Relaxed structures: MgCdZn2O4

In MgCdZn2O4, one Cd atom in 4 was replaced by In, Sn or Bi. All runs used one cell of 32 atoms, in which the atoms and the lattice relaxed.

MgCdZn2O4 (R3m), relaxed in r2SCAN (VASP):
{"group": "R3m", "cell": {"a": 3.291, "c": 32.936}, "sites": [["Cd", "3a", 0, 0, 0.2523], ["Mg", "3a", 0, 0, 0.0041], ["O", "3a", 0, 0, 0.0637], ["O", "3a", 0, 0, 0.3194], ["O", "3a", 0, 0, 0.5548], ["O", "3a", 0, 0, 0.8099], ["Zn", "3a", 0, 0, 0.4957], ["Zn", "3a", 0, 0, 0.7502]]}

In substituting for Cd in MgCdZn2O4 (R3m), 1 in 4, relaxed in r2SCAN (VASP):
{"group": "R3m", "cell": {"a": 6.594, "c": 32.919}, "sites": [["Cd", "9b", 0.1668, 0.3336, 0.0802], ["In", "3a", 0, 0, 0.7503], ["Mg", "3a", 0, 0, 0.995], ["Mg", "9b", 0.0011, 0.5006, 0.9959], ["O", "3a", 0, 0, 0.1898], ["O", "3a", 0, 0, 0.4448], ["O", "3a", 0, 0, 0.6845], ["O", "3a", 0, 0, 0.9354], ["O", "9b", 0.0005, 0.5003, 0.1899], ["O", "9b", 0.0008, 0.5004, 0.6796], ["O", "9b", 0.009, 0.5045, 0.4449], ["O", "9b", 0.1673, 0.3347, 0.2697], ["Zn", "3a", 0, 0, 0.2502], ["Zn", "3a", 0, 0, 0.5039], ["Zn", "9b", 0.0002, 0.5001, 0.2498], ["Zn", "9b", 0.0005, 0.5002, 0.5053]]}

In substituting for Cd in MgCdZn2O4 (R3m), 1 in 4, relaxed in PBEsol (VASP):
{"group": "R3m", "cell": {"a": 6.593, "c": 32.843}, "sites": [["Cd", "9b", 0.1672, 0.3344, 0.0803], ["In", "3a", 0, 0, 0.7503], ["Mg", "3a", 0, 0, 0.9954], ["Mg", "9b", 0.001, 0.5005, 0.9961], ["O", "3a", 0, 0, 0.1896], ["O", "3a", 0, 0, 0.4449], ["O", "3a", 0, 0, 0.6846], ["O", "3a", 0, 0, 0.9354], ["O", "9b", 0.0002, 0.5001, 0.1897], ["O", "9b", 0.0007, 0.5003, 0.68], ["O", "9b", 0.008, 0.504, 0.4446], ["O", "9b", 0.1673, 0.3346, 0.2695], ["Zn", "3a", 0, 0, 0.2501], ["Zn", "3a", 0, 0, 0.5042], ["Zn", "9b", 0.0004, 0.5002, 0.5051], ["Zn", "9b", 0.1667, 0.3334, 0.5831]]}

Sn substituting for Cd in MgCdZn2O4 (R3m), 1 in 4, relaxed in r2SCAN (VASP):
{"group": "R3m", "cell": {"a": 6.561, "c": 33.342}, "sites": [["Cd", "9b", 0.0014, 0.5007, 0.7469], ["Mg", "3a", 0, 0, 0.9954], ["Mg", "9b", 0.1667, 0.3334, 0.328], ["O", "3a", 0, 0, 0.1899], ["O", "3a", 0, 0, 0.445], ["O", "3a", 0, 0, 0.6753], ["O", "3a", 0, 0, 0.9363], ["O", "9b", 0.0016, 0.5008, 0.1907], ["O", "9b", 0.0031, 0.5016, 0.9355], ["O", "9b", 0.0121, 0.5061, 0.4467], ["O", "9b", 0.1667, 0.3334, 0.0139], ["Sn", "3a", 0, 0, 0.7504], ["Zn", "3a", 0, 0, 0.2493], ["Zn", "3a", 0, 0, 0.5037], ["Zn", "9b", 0.0007, 0.5004, 0.5063], ["Zn", "9b", 0.0015, 0.5008, 0.2501]]}

Sn substituting for Cd in MgCdZn2O4 (R3m), 1 in 4, relaxed in PBEsol (VASP):
{"group": "R3m", "cell": {"a": 6.566, "c": 33.179}, "sites": [["Cd", "9b", 0.0008, 0.5004, 0.7469], ["Mg", "3a", 0, 0, 0.9956], ["Mg", "9b", 0.0006, 0.5003, 0.9952], ["O", "3a", 0, 0, 0.1897], ["O", "3a", 0, 0, 0.4449], ["O", "3a", 0, 0, 0.6782], ["O", "3a", 0, 0, 0.936], ["O", "9b", 0, 0.5, 0.6806], ["O", "9b", 0.0014, 0.5007, 0.1905], ["O", "9b", 0.0019, 0.501, 0.9356], ["O", "9b", 0.0118, 0.5059, 0.4461], ["Sn", "3a", 0, 0, 0.7497], ["Zn", "3a", 0, 0, 0.2495], ["Zn", "3a", 0, 0, 0.5038], ["Zn", "9b", 0.0009, 0.5005, 0.506], ["Zn", "9b", 0.001, 0.5005, 0.2501]]}

Bi substituting for Cd in MgCdZn2O4 (R3m), 1 in 4, spin-polarized, relaxed in r2SCAN (VASP):
{"group": "R3m", "cell": {"a": 6.576, "c": 33.55}, "sites": [["Bi", "3a", 0, 0, 0.2504], ["Cd", "9b", 0.1681, 0.3361, 0.5867], ["Mg", "3a", 0, 0, 0.0047], ["Mg", "9b", 0.1672, 0.3344, 0.3394], ["O", "3a", 0, 0, 0.0639], ["O", "3a", 0, 0, 0.3252], ["O", "3a", 0, 0, 0.5554], ["O", "3a", 0, 0, 0.8094], ["O", "9b", 0.0008, 0.5004, 0.3201], ["O", "9b", 0.1678, 0.3356, 0.3982], ["O", "9b", 0.1679, 0.3357, 0.1426], ["O", "9b", 0.1694, 0.3387, 0.8851], ["Zn", "3a", 0, 0, 0.4967], ["Zn", "3a", 0, 0, 0.7503], ["Zn", "9b", 0.0001, 0.5, 0.4925], ["Zn", "9b", 0.1672, 0.3344, 0.0834]]}

Bi substituting for Cd in MgCdZn2O4 (R3m), 1 in 4, spin-polarized, relaxed in PBEsol (VASP) (doubtful):
{"group": "R3m", "cell": {"a": 6.583, "c": 33.405}, "sites": [["Bi", "3a", 0, 0, 0.2506], ["Cd", "9b", 0.1668, 0.3337, 0.5867], ["Mg", "3a", 0, 0, 0.0045], ["Mg", "9b", 0.1674, 0.3348, 0.3391], ["O", "3a", 0, 0, 0.064], ["O", "3a", 0, 0, 0.324], ["O", "3a", 0, 0, 0.5551], ["O", "3a", 0, 0, 0.8096], ["O", "9b", 0.0005, 0.5003, 0.3198], ["O", "9b", 0.1675, 0.3351, 0.3983], ["O", "9b", 0.1675, 0.3351, 0.8857], ["O", "9b", 0.1676, 0.3351, 0.1428], ["Zn", "3a", 0, 0, 0.4963], ["Zn", "3a", 0, 0, 0.7502], ["Zn", "9b", 0.0003, 0.5002, 0.4928], ["Zn", "9b", 0.167, 0.3339, 0.0834]]}
